Tetragonal Ba2CdTe2F2 from first principles

This crystal was derived from Ba2ZnTe2F2 (P-4m2) by replacing Zn by Cd.

We optimised the atoms and lattice with plane-wave HSE06 in our DFT code, keeping the symmetry. We then ran HLE17 (VASP) on the result. For comparison we relaxed it with r2SCAN (our DFT code) and the machine-learned potential SevenNet-0.

Computing times, on virtual CPUs of a shared AMD EPYC server
Method | k-points | One run
HSE06 (our DFT code) | 6×6×3 | 67 s on 2 CPUs
r2SCAN (our DFT code) | 6×6×3 | 66 s on 1 CPU
LAK (VASP) | 6×6×3 | not given
HLE17 (VASP) | 6×6×3 | not given
PBE0 (our DFT code) | 4×4×2 | 73 s on 1 CPU
SevenNet-0 | n/a | under 1 s on 1 CPU
One run is the wall time to compute the 7-atom cell from scratch, at fixed geometry with those k-points, plus any analysis of its bands, orbitals and charges, which differs between methods. Semilocal runs correct the energies, forces and stresses of PBE0 (our DFT code) for a coarse k-mesh, and a single run's time leaves them out.

Spin-orbit coupling is left out of the properties listed below, though the crystal holds Te. HLE17 is the meta-GGA TPSS with its exchange raised by a quarter and its correlation halved, for band gaps.

Property | Method and value
Band gap (eV) | HSE06 gives 2.57, r2SCAN gives 2.19, HLE17 gives 2.34
Formation energy (eV/atom) | HSE06 gives −2.486, r2SCAN gives −2.576, SevenNet-0 gives −2.341
Volume per atom (Å³) | HSE06 gives 28.64, r2SCAN gives 28.55, SevenNet-0 gives 29.38
Bulk modulus (GPa) | SevenNet-0 gives 34
Harmonic-mean electron mass (m_e) | r2SCAN gives 0.293, HLE17 gives 0.351
Harmonic-mean hole mass (m_e) | r2SCAN gives 0.72
Shear modulus (GPa) | SevenNet-0 gives 13
Debye temperature from elasticity (K) | SevenNet-0 gives 167

In HSE06 the gap is direct. PBE0 typically makes a semiconductor's gap 0.5 eV too wide. The hybrid PBE0 in our DFT code disagrees on the band gap, giving 3.25 eV. LDA in the program Quantum ESPRESSO disagrees on the volume per atom, giving 26.42 Å³.

At 0 K, HSE06 finds no imaginary vibration at the zone centre.

The crystal is tetragonal (P-4m2). Its primitive cell in extended XYZ format, in Å:
7
Lattice="0 4.488 0 0 0 4.488 9.9526 0 0" pbc="T T T"
F 4.976 2.244 2.244
F 4.976 0 0
Cd 0 0 0
Te 8.183 0 2.244
Te 1.77 2.244 0
Ba 3.528 0 2.244
Ba 6.425 2.244 0

Ba has 4 F at 2.67 Å; Cd has 4 Te at 2.86 Å.